Computed properties of Cd2Al3GaS8 (C2)

Cd2Al3GaS8 was derived from CdGa2S4 (I-4) by replacing 75% of the Ga by Al in an ordered pattern.

Structure relaxed by r2SCAN in the program VASP. Also run on that structure: the hybrid HSE06@PBE (GPAW). Relaxed separately: PBEsol (VASP) and the machine-learned potential SevenNet-0.

Computing times, on virtual CPUs of a shared server
Method | k-points | One run
r2SCAN (VASP) | 5×5×4 | not given
r2SCAN (GPAW) | 5×5×4 | 17 min on 8 CPUs
PBEsol (VASP) | 5×5×4 | not given
mBJ (VASP) | 5×5×4 | not given
HSE06@PBE (GPAW) | 3×3×2 | 1.9 min on 4 CPUs
SevenNet-0 | n/a | under 1 s on 1 CPU
One run is the wall time to compute the 14-atom cell from scratch, at fixed geometry with those k-points, plus any analysis of its bands, orbitals and charges, which differs between methods.

The formation energy's elemental references include the S8 molecule.

The crystal is monoclinic (C2). Its primitive cell in fractional coordinates:
a, b, c = 6.434, 6.434, 7.916 Å; α, β, γ = 90°, 90°, 75.93°
S 0.1335 0.593 0.0052
S 0.6384 0.0939 0.5086
S 0.6418 0.6311 0.2295
S 0.1428 0.1257 0.7279
S 0.1257 0.1428 0.2721
S 0.6311 0.6418 0.7705
S 0.0939 0.6384 0.4914
S 0.593 0.1335 0.9948
Al 0.9995 0.5005 0.2496
Al 0.5005 0.9995 0.7504
Al 0.0003 0.0003 0.5
Ga 0.4996 0.4996 0
Cd 0.9998 0.9998 0
Cd 0.5004 0.5004 0.5

Al has 4 S at 2.25 to 2.26 Å; Cd has 4 S at 2.55 Å; Ga has 4 S at 2.29 Å.

At 0 K, SevenNet-0 finds no imaginary vibration in a supercell of 56 atoms.

Property | Method and value
Band gap (eV) | r2SCAN gives 3.12, HSE06@PBE gives 3.64, PBEsol gives 2.59
Formation energy (eV/atom) | r2SCAN gives −1.089, PBEsol gives −0.903, SevenNet-0 gives −0.914
Volume per atom (Å³) | r2SCAN gives 22.71, PBEsol gives 22.09, SevenNet-0 gives 23.45
Bulk modulus (GPa) | SevenNet-0 gives 36
Harmonic-mean electron mass (m_e) | r2SCAN gives 0.269, PBEsol gives 0.247

In r2SCAN the gap is direct in this ordered cell; the valence edge is mainly S p; the conduction edge is mainly S s and Cd s.